Crystal record: KNbSe3 (R3m)

This crystal was derived from LiNbO3 (R3c) by replacing Li by K, then replacing O by Se.

The geometry is from PBE (Quantum ESPRESSO, 80 Ry cutoff) under symmetry constraints. Single-point runs followed with the hybrid HSE06@PBE (GPAW) and mBJ (VASP). Values from the machine-learned potential MACE-MPA-0+D3(BJ) follow a separate relaxation.

Computing times, on virtual CPUs of a shared server
Method | k-points | One run
PBE (Quantum ESPRESSO) | 6×6×6 | 2.7 min on 2 CPUs
mBJ (VASP) | 6×6×6 | not given
HSE06@PBE (GPAW) | 3×3×3 | not given
MACE-MPA-0+D3(BJ) | n/a | under 1 s on 1 CPU
One run is the wall time to compute the 5-atom cell from scratch, at fixed geometry with those k-points, plus any analysis of its bands, orbitals and charges, which differs between methods.

A machine-learned potential finds that this structure, once disturbed, distorts and gains at least 30 meV per atom. The HSE06@PBE k-mesh misses a band edge, which was reached by a step of 0.56 eV along the PBE bands. In mBJ, the conduction edge lies off the points of symmetry and was only roughly located, which at times puts the electron mass 10% or more off.

{"space_group": "R3m (No. 160, hexagonal axes)", "abc_angstrom": [7.259, 7.259, 9.202], "angles": [90, 90, 120], "sites": [["K", "3a", 0, 0, 0.5225], ["Se", "9b", 0.3198, 0.1599, 0.1894], ["Nb", "3a", 0, 0, 0.9656]]}

At 0 K, MACE-MPA-0+D3(BJ) finds it unstable against strain.

Property | Method and value
Band gap (eV) | PBE gives 0.15, HSE06@PBE gives 1.05, mBJ gives 0.35
Formation energy (eV/atom) | PBE gives −0.801, MACE-MPA-0+D3(BJ) gives −0.797
Volume per atom (Å³) | PBE gives 28.00, MACE-MPA-0+D3(BJ) gives 26.60
Harmonic-mean electron mass (m_e) | mBJ gives 0.432
Harmonic-mean hole mass (m_e) | mBJ gives 0.59